Relaxed structures: Hg2ZnTeS2

Films of Hg2ZnTeS2 with (100) faces were cut to different thicknesses. Each has the bulk's composition, and bare surfaces. Indices refer to the conventional cell of the ordered crystal (Imm2). The in-plane lattice was held at the bulk's, and all atoms relaxed.

Hg2ZnTeS2 (Imm2), relaxed in r2SCAN:
{"group": "Imm2", "cell": {"a": 4.246, "b": 12.498, "c": 6.013}, "sites": [["Hg", "4d", 0, 0.1723, 0.0192], ["S", "4d", 0, 0.3398, 0.7649], ["Te", "2a", 0, 0, 0.7205], ["Zn", "2b", 0, 0.5, 0.9614]]}

Hg2ZnTeS2 (Imm2), relaxed in r2SCAN+D3(BJ)-ATM:
{"group": "Imm2", "cell": {"a": 4.227, "b": 12.446, "c": 5.989}, "sites": [["Hg", "4d", 0, 0.1724, 0.0192], ["S", "4d", 0, 0.3397, 0.7647], ["Te", "2a", 0, 0, 0.7205], ["Zn", "2b", 0, 0.5, 0.9615]]}

The (100) surface of Hg2ZnTeS2 (Imm2), 4.3 Å film, relaxed in r2SCAN:
12
Lattice="12.4983 0 0 0 6.0134 0 0 0 15.1456" pbc="T T F"
Te 6.249 4.482 5.983
S 1.912 4.204 6.514
S 10.587 4.204 6.514
Hg 4.126 3.165 7.147
Hg 8.372 3.165 7.147
Zn 0 3.33 7.37
Zn 6.249 0.323 7.776
Hg 2.123 0.158 7.999
Hg 10.375 0.158 7.999
S 4.338 1.198 8.632
S 8.161 1.198 8.632
Te 0 1.476 9.162

The (100) surface of Hg2ZnTeS2 (Imm2), 4.3 Å film, relaxed in PBE:
12
Lattice="12.6481 0 0 0 6.0801 0 0 0 15.1456" pbc="T T F"
Te 6.324 4.521 5.971
S 1.931 4.259 6.516
S 10.717 4.259 6.516
Hg 4.165 3.199 7.126
Hg 8.483 3.199 7.126
Zn 0 3.362 7.373
Zn 6.324 0.322 7.773
Hg 2.159 0.159 8.019
Hg 10.489 0.159 8.019
S 4.393 1.219 8.63
S 8.255 1.219 8.63
Te 0 1.481 9.175

The (100) surface of Hg2ZnTeS2 (Imm2), 6.4 Å film, relaxed in r2SCAN:
18
Lattice="12.4983 0 0 0 6.0134 0 0 0 17.2911" pbc="T T F"
Te 6.249 4.666 6.304
S 1.968 4.397 6.409
S 10.53 4.397 6.409
Zn 0 3.435 6.913
Hg 4.066 3.151 6.987
Hg 8.432 3.151 6.987
S 4.234 1.221 8.646
S 8.264 1.221 8.646
Te 0 1.51 8.646
Hg 2.117 5.657 8.646
Hg 10.382 5.657 8.646
Zn 6.249 5.99 8.646
Hg 4.066 3.151 10.304
Hg 8.432 3.151 10.304
Zn 0 3.435 10.378
S 1.968 4.397 10.882
S 10.53 4.397 10.882
Te 6.249 4.666 10.987

The (100) surface of Hg2ZnTeS2 (Imm2), 6.4 Å film, relaxed in PBE:
18
Lattice="12.6481 0 0 0 6.0801 0 0 0 17.2911" pbc="T T F"
Te 6.324 4.709 6.281
S 1.99 4.44 6.398
S 10.658 4.44 6.398
Zn 0 3.468 6.895
Hg 4.111 3.185 6.955
Hg 8.537 3.185 6.955
S 4.288 1.243 8.646
S 8.36 1.243 8.646
Te 0 1.52 8.646
Hg 2.148 5.744 8.646
Hg 10.5 5.744 8.646
Zn 6.324 6.053 8.646
Hg 4.111 3.185 10.336
Hg 8.537 3.185 10.336
Zn 0 3.468 10.396
S 1.99 4.44 10.893
S 10.658 4.44 10.893
Te 6.324 4.709 11.01

The (100) surface of Hg2ZnTeS2 (Imm2), 8.6 Å film, relaxed in r2SCAN:
24
Lattice="12.4983 0 0 0 6.0134 0 0 0 19.4367" pbc="T T F"
Te 6.249 4.65 6.15
S 1.961 4.26 6.416
S 10.537 4.26 6.416
Hg 4.152 3.186 7.161
Hg 8.346 3.186 7.161
Zn 0 3.41 7.152
Hg 2.232 5.963 8.187
Hg 10.266 5.963 8.187
Zn 6.249 0.119 8.329
S 4.282 1.296 8.769
S 8.216 1.296 8.769
Te 0 1.497 8.882
Te 6.249 4.504 10.555
S 1.967 4.303 10.667
S 10.532 4.303 10.667
Zn 0 3.126 11.108
Hg 4.017 2.956 11.249
Hg 8.482 2.956 11.249
Hg 2.097 0.18 12.275
Hg 10.402 0.18 12.275
Zn 6.249 0.403 12.285
S 4.288 1.254 13.021
S 8.21 1.254 13.021
Te 0 1.644 13.287

The (100) surface of Hg2ZnTeS2 (Imm2), 8.6 Å film, relaxed in PBE:
24
Lattice="12.6481 0 0 0 6.0801 0 0 0 19.4367" pbc="T T F"
Te 6.324 4.666 6.075
S 1.976 4.317 6.389
S 10.672 4.317 6.389
Hg 4.188 3.206 7.082
Hg 8.46 3.206 7.082
Zn 0 3.441 7.131
Zn 6.324 0.122 8.244
Hg 2.243 6.055 8.158
Hg 10.405 6.055 8.158
S 4.34 1.304 8.71
S 8.308 1.304 8.71
Te 0 1.525 8.896
Te 6.324 4.565 10.54
S 1.984 4.344 10.727
S 10.664 4.344 10.727
Zn 0 3.162 11.192
Hg 4.081 3.015 11.279
Hg 8.567 3.015 11.279
Zn 6.324 0.401 12.305
Hg 2.136 0.166 12.354
Hg 10.512 0.166 12.354
S 4.348 1.277 13.048
S 8.3 1.277 13.048
Te 0 1.626 13.361

The (100) surface of Hg2ZnTeS2 (Imm2), 8.6 Å film, relaxed in r2SCAN+D3(BJ)-ATM:
24
Lattice="12.4458 0 0 0 5.9891 0 0 0 19.4367" pbc="T T F"
Te 6.223 4.644 6.165
S 1.956 4.246 6.413
S 10.489 4.246 6.413
Hg 4.136 3.174 7.181
Hg 8.31 3.174 7.181
Zn 0 3.396 7.151
Hg 2.222 5.926 8.205
Hg 10.224 5.926 8.205
Zn 6.223 0.119 8.347
S 4.262 1.293 8.791
S 8.184 1.293 8.791
Te 0 1.492 8.882
S 1.961 4.288 10.646
S 10.485 4.288 10.646
Te 6.223 4.486 10.555
Zn 0 3.114 11.089
Hg 4.001 2.931 11.232
Hg 8.445 2.931 11.232
Hg 2.087 0.18 12.255
Hg 10.359 0.18 12.255
Zn 6.223 0.401 12.286
S 4.266 1.252 13.024
S 8.179 1.252 13.024
Te 0 1.65 13.272
